Relaxed structures: InAl5P2Sb4

The amount of Ga in InAl5P2Sb4 was varied, by putting it in place of one Al atom (site 2 of 5) in cells of 36, 24 and 12 atoms. In each cell the atoms and the lattice relaxed.

InAl5P2Sb4 (Cm), relaxed in HSE06:
{"group": "Cm", "cell": {"a": 18.498, "b": 4.234, "c": 8.505, "beta": 103.57}, "sites": [["Al", "2a", 0.0079, 0, 0.9845], ["Al", "2a", 0.1536, 0.5, 0.8288], ["Al", "2a", 0.1643, 0.5, 0.329], ["Al", "2a", 0.3425, 0, 0.1889], ["Al", "2a", 0.4959, 0.5, 0.5108], ["In", "2a", 0.3371, 0, 0.6563], ["P", "2a", 0.0799, 0, 0.7841], ["P", "2a", 0.4235, 0, 0.4598], ["Sb", "2a", 0.0793, 0, 0.2916], ["Sb", "2a", 0.2408, 0.5, 0.6243], ["Sb", "2a", 0.2516, 0.5, 0.1244], ["Sb", "2a", 0.4237, 0, 0.9675]]}

InAl5P2Sb4 (Cm), relaxed in HSEsol:
{"group": "Cm", "cell": {"a": 18.363, "b": 4.21, "c": 8.445, "beta": 103.57}, "sites": [["Al", "2a", 0.008, 0, 0.9847], ["Al", "2a", 0.1536, 0.5, 0.8286], ["Al", "2a", 0.1644, 0.5, 0.3292], ["Al", "2a", 0.3423, 0, 0.1885], ["Al", "2a", 0.4956, 0.5, 0.5109], ["In", "2a", 0.3371, 0, 0.6564], ["P", "2a", 0.0801, 0, 0.7837], ["P", "2a", 0.4233, 0, 0.4599], ["Sb", "2a", 0.0792, 0, 0.2922], ["Sb", "2a", 0.2413, 0.5, 0.6248], ["Sb", "2a", 0.2515, 0.5, 0.1239], ["Sb", "2a", 0.4237, 0, 0.9673]]}

Ga substituting for Al (site 2 of 5) in InAl5P2Sb4 (Cm), 6.67% Ga, relaxed in HSE06:
36
Lattice="1.9698 -4.2351 -8.2633 7.2869 -2.1177 8.2398 -9.2565 -6.3525 0.0236" pbc="T T T"
Al -1.318 -6.356 -6.697
Sb 2.862 -4.234 -5.855
Al -4.892 -8.471 -5.528
P -0.353 -6.353 -4.461
Al 0.887 -8.469 -4.039
Al 0.887 -4.237 -4.04
Sb -4.06 -8.468 -3.089
Sb 5.209 -6.352 -3.129
In -2.338 -10.581 -2.832
In -2.339 -6.352 -2.833
P 1.903 -8.471 -1.787
P -7.354 -6.352 -1.765
P 1.903 -4.234 -1.787
Al -6.081 -8.471 -1.4
Ga 3.212 -6.352 -1.423
Sb -1.347 -10.586 -0.264
Sb -1.349 -6.353 -0.264
Sb -1.346 -2.119 -0.264
Al 0.178 -8.468 -0.127
Al -9.083 -6.352 -0.105
Al 0.176 -4.238 -0.129
Sb -4.844 -8.47 1.038
Sb 4.411 -6.353 1.024
Sb -4.845 -4.235 1.038
Al 5.968 -4.233 1.543
Al -3.29 -6.352 1.568
Sb 0.892 -8.473 2.409
Sb 0.89 -4.237 2.408
Al 2.388 -6.354 2.713
Al 2.387 -2.118 2.703
P -2.322 -6.352 3.802
P 6.934 -4.236 3.779
Al -1.086 -8.47 4.222
Sb 3.228 -6.353 5.149
In 4.949 -4.239 5.408
Al 1.206 -6.351 6.84

Ga substituting for Al (site 2 of 5) in InAl5P2Sb4 (Cm), 6.67% Ga, relaxed in PBEsol:
36
Lattice="1.964 -4.228 -8.2441 7.2618 -2.1141 8.2198 -9.2254 -6.3415 0.0242" pbc="T T T"
Al -1.312 -6.344 -6.675
Sb 2.842 -4.226 -5.841
Al -4.877 -8.457 -5.52
P -0.349 -6.342 -4.444
Al 0.877 -8.453 -4.021
Al 0.879 -4.231 -4.022
Sb -4.046 -8.453 -3.082
Sb 5.192 -6.34 -3.126
In -2.33 -10.563 -2.822
In -2.331 -6.341 -2.824
P 1.908 -8.449 -1.786
P -7.322 -6.341 -1.765
P 1.908 -4.234 -1.786
Al -6.064 -8.459 -1.397
Ga 3.204 -6.342 -1.426
Sb -1.34 -10.567 -0.261
Sb -1.346 -6.343 -0.26
Sb -1.34 -2.116 -0.261
Al 0.183 -8.451 -0.134
Al -9.048 -6.341 -0.11
Al 0.181 -4.233 -0.135
Sb -4.823 -8.456 1.031
Sb 4.398 -6.343 1.011
Sb -4.824 -4.228 1.029
Al 5.949 -4.228 1.546
Al -3.278 -6.341 1.573
Sb 0.878 -8.459 2.405
Sb 0.875 -4.231 2.404
Al 2.377 -6.344 2.699
Al 2.374 -2.116 2.689
P -2.312 -6.34 3.802
P 6.914 -4.231 3.777
Al -1.09 -8.456 4.219
Sb 3.217 -6.341 5.134
In 4.932 -4.23 5.398
Al 1.199 -6.337 6.821

Ga substituting for Al (site 2 of 5) in InAl5P2Sb4 (Cm), 6.67% Ga, relaxed in r2SCAN:
36
Lattice="1.9717 -4.2403 -8.2719 7.2954 -2.1203 8.2489 -9.2668 -6.3603 0.0231" pbc="T T T"
Al -1.32 -6.363 -6.704
Sb 2.864 -4.239 -5.861
Al -4.898 -8.481 -5.534
P -0.352 -6.36 -4.467
Al 0.887 -8.478 -4.042
Al 0.888 -4.243 -4.043
Sb -4.066 -8.478 -3.093
Sb 5.212 -6.359 -3.131
In -2.34 -10.595 -2.833
In -2.341 -6.36 -2.835
P 1.905 -8.48 -1.789
P -7.364 -6.36 -1.767
P 1.905 -4.241 -1.789
Al -6.089 -8.483 -1.402
Ga 3.216 -6.36 -1.426
Sb -1.347 -10.598 -0.263
Sb -1.35 -6.361 -0.263
Sb -1.346 -2.122 -0.263
Al 0.179 -8.477 -0.128
Al -9.093 -6.36 -0.106
Al 0.177 -4.245 -0.13
Sb -4.849 -8.48 1.04
Sb 4.415 -6.361 1.023
Sb -4.85 -4.241 1.038
Al 5.975 -4.239 1.545
Al -3.293 -6.36 1.571
Sb 0.893 -8.484 2.412
Sb 0.89 -4.243 2.411
Al 2.39 -6.362 2.714
Al 2.388 -2.121 2.707
P -2.323 -6.36 3.806
P 6.944 -4.242 3.782
Al -1.088 -8.481 4.227
Sb 3.231 -6.361 5.153
In 4.955 -4.244 5.416
Al 1.208 -6.358 6.845

Ga substituting for Al (site 2 of 5) in InAl5P2Sb4 (Cm), 6.67% Ga, relaxed in HSEsol:
36
Lattice="1.9565 -4.2043 -8.2115 7.234 -2.1023 8.1873 -9.1905 -6.3066 0.0243" pbc="T T T"
Al -1.308 -6.308 -6.656
Sb 2.835 -4.202 -5.818
Al -4.857 -8.408 -5.494
P -0.355 -6.306 -4.429
Al 0.877 -8.405 -4.009
Al 0.879 -4.208 -4.01
Sb -4.026 -8.408 -3.07
Sb 5.173 -6.306 -3.107
In -2.322 -10.507 -2.813
In -2.323 -6.307 -2.814
P 1.898 -8.402 -1.776
P -7.295 -6.307 -1.754
P 1.898 -4.211 -1.775
Al -6.033 -8.413 -1.389
Ga 3.192 -6.307 -1.416
Sb -1.339 -10.508 -0.266
Sb -1.344 -6.307 -0.265
Sb -1.339 -2.104 -0.267
Al 0.179 -8.404 -0.128
Al -9.016 -6.306 -0.105
Al 0.178 -4.209 -0.129
Sb -4.809 -8.409 1.032
Sb 4.377 -6.307 1.007
Sb -4.81 -4.204 1.029
Al 5.926 -4.204 1.533
Al -3.266 -6.305 1.561
Sb 0.879 -8.41 2.395
Sb 0.877 -4.205 2.394
Al 2.371 -6.307 2.692
Al 2.369 -2.102 2.686
P -2.309 -6.305 3.785
P 6.881 -4.207 3.759
Al -1.082 -8.409 4.199
Sb 3.21 -6.308 5.114
In 4.912 -4.208 5.374
Al 1.201 -6.303 6.796

Ga substituting for Al (site 2 of 5) in InAl5P2Sb4 (Cm), 10% Ga, relaxed in HSE06:
24
Lattice="0.0001 8.4729 -0.0012 -1.9711 -0.0012 8.2709 9.2481 -2.1181 -0.0268" pbc="T T T"
Sb 4.407 2.117 1.013
Sb 4.407 6.355 1.023
Al 5.965 0.002 1.542
Al 5.962 4.233 1.544
Sb 0.887 0.005 2.409
Sb 0.888 4.231 2.407
Al 2.394 2.118 2.713
Al 2.375 6.354 2.703
P 6.925 0 3.781
P 6.927 4.235 3.779
Al 8.165 2.118 4.201
Al 8.164 6.354 4.201
Sb 3.233 6.351 5.133
Sb 3.218 2.121 5.154
In 4.938 0.005 5.409
In 4.946 4.231 5.413
P -0.07 -0.001 6.482
P -0.07 4.235 6.482
Al 1.199 2.117 6.846
Ga 1.239 6.353 6.844
Sb 5.93 -0.002 7.976
Sb 5.93 4.236 7.983
Al -1.794 -0.002 8.142
Al -1.796 4.236 8.141

Ga substituting for Al (site 2 of 5) in InAl5P2Sb4 (Cm), 10% Ga, relaxed in PBEsol:
24
Lattice="-0.0001 8.4596 -0.0022 -1.966 -0.0021 8.2565 9.2074 -2.115 -0.0304" pbc="T T T"
Sb 4.392 2.113 1.003
Sb 4.389 6.346 1.007
Al 5.942 0.002 1.545
Al 5.934 4.228 1.547
Sb 0.868 0.006 2.405
Sb 0.871 4.223 2.401
Al 2.38 2.114 2.703
Al 2.359 6.345 2.687
P 6.898 0 3.78
P 6.896 4.229 3.778
Al 8.122 2.116 4.198
Al 8.119 6.342 4.199
Sb 3.2 2.114 5.143
Sb 3.216 6.34 5.116
In 4.914 0.003 5.399
In 4.918 4.222 5.404
P -0.062 -0.007 6.467
P -0.062 4.235 6.465
Al 1.187 2.114 6.832
Ga 1.233 6.344 6.824
Sb 5.904 -0.003 7.96
Sb 5.897 4.227 7.969
Al -1.784 -0.006 8.121
Al -1.785 4.23 8.118

Ga substituting for Al (site 2 of 5) in InAl5P2Sb4 (Cm), 10% Ga, relaxed in r2SCAN:
24
Lattice="0.0001 8.4851 -0.0014 -1.9729 -0.0014 8.28 9.2566 -2.1212 -0.0267" pbc="T T T"
Sb 4.412 2.12 1.014
Sb 4.409 6.364 1.022
Al 5.971 0.002 1.544
Al 5.966 4.24 1.546
Sb 0.887 0.005 2.412
Sb 0.888 4.237 2.41
Al 2.395 2.121 2.717
Al 2.376 6.364 2.706
P 6.934 -0.001 3.785
P 6.935 4.242 3.782
Al 8.173 2.122 4.207
Al 8.171 6.362 4.207
Sb 3.233 6.36 5.139
Sb 3.22 2.124 5.16
In 4.943 0.004 5.416
In 4.95 4.237 5.42
P -0.07 -0.002 6.489
P -0.071 4.242 6.489
Ga 1.241 6.362 6.849
Al 1.201 2.12 6.852
Sb 5.939 -0.002 7.986
Sb 5.936 4.242 7.993
Al -1.795 -0.004 8.15
Al -1.797 4.243 8.149

Ga substituting for Al (site 2 of 5) in InAl5P2Sb4 (Cm), 10% Ga, relaxed in HSEsol:
24
Lattice="0.0001 8.4107 0.0001 -1.957 0.0001 8.2123 9.1874 -2.1026 -0.0256" pbc="T T T"
Sb 4.38 2.102 1.005
Sb 4.374 6.309 1.008
Al 5.926 0.001 1.531
Al 5.92 4.204 1.533
Sb 0.875 0.005 2.395
Sb 0.877 4.2 2.394
Al 2.378 2.102 2.694
Al 2.36 6.309 2.684
P 6.878 0 3.76
P 6.876 4.206 3.758
Al 8.108 2.105 4.177
Al 8.107 6.306 4.179
Sb 3.205 2.103 5.119
Sb 3.214 6.307 5.101
In 4.908 0.003 5.373
In 4.909 4.202 5.376
P -0.059 -0.006 6.437
P -0.059 4.212 6.436
Al 1.197 2.103 6.798
Ga 1.235 6.308 6.795
Sb 5.894 0 7.918
Sb 5.887 4.206 7.924
Al -1.779 -0.003 8.083
Al -1.78 4.209 8.083

Ga substituting for Al (site 2 of 5) in InAl5P2Sb4 (Cm), 20% Ga, relaxed in HSE06 (doubtful):
12
Lattice="-0.0001 4.2387 -0.0001 1.9708 0.0002 -8.2696 -9.2489 -2.1192 0.0266" pbc="T T T"
Sb -2.872 0 -7.222
Al -1.314 2.12 -6.7
Sb -6.395 2.12 -5.835
Al -4.9 0 -5.537
P -0.351 2.12 -4.462
Al 0.887 0 -4.038
Sb -4.049 0 -3.105
In -2.336 2.119 -2.832
P -7.35 2.12 -1.76
Ga -6.048 0 -1.399
Sb -1.347 2.12 -0.264
Al -9.073 2.12 -0.103

Ga substituting for Al (site 2 of 5) in InAl5P2Sb4 (Cm), 20% Ga, relaxed in PBEsol:
12
Lattice="-0.0002 4.227 -0.0003 1.9663 0.0004 -8.2576 -9.2178 -2.1131 0.029" pbc="T T T"
Sb -2.858 0.001 -7.223
Al -1.306 2.114 -6.681
Sb -6.385 2.114 -5.823
Al -4.88 0.001 -5.536
P -0.347 2.114 -4.446
Al 0.878 0.001 -4.021
Sb -4.042 -0.001 -3.1
In -2.325 2.113 -2.823
P -7.312 2.114 -1.759
Ga -6.035 0.001 -1.399
Sb -1.342 2.114 -0.261
Al -9.031 2.114 -0.108

Ga substituting for Al (site 2 of 5) in InAl5P2Sb4 (Cm), 20% Ga, relaxed in r2SCAN:
12
Lattice="-0.0001 4.2434 -0.0001 1.9716 0.0002 -8.2765 -9.2569 -2.1216 0.0256" pbc="T T T"
Sb -2.876 0 -7.231
Al -1.316 2.122 -6.707
Sb -6.401 2.122 -5.84
Al -4.905 0 -5.542
P -0.35 2.122 -4.467
Al 0.887 0 -4.04
Sb -4.056 0 -3.107
In -2.338 2.121 -2.832
P -7.356 2.122 -1.762
Ga -6.053 0 -1.403
Sb -1.345 2.122 -0.263
Al -9.079 2.122 -0.105

Ga substituting for Al (site 2 of 5) in InAl5P2Sb4 (Cm), 20% Ga, relaxed in HSEsol:
12
Lattice="0 4.2089 0 1.9567 0 -8.2084 -9.1782 -2.1045 0.0274" pbc="T T T"
Sb -2.851 0 -7.175
Al -1.305 2.104 -6.652
Sb -6.352 2.104 -5.787
Al -4.863 0 -5.498
P -0.352 2.104 -4.423
Al 0.877 0 -4.002
Sb -4.016 0 -3.08
In -2.321 2.104 -2.81
P -7.279 2.104 -1.744
Ga -5.997 0 -1.389
Sb -1.337 2.104 -0.267
Al -9 2.104 -0.103
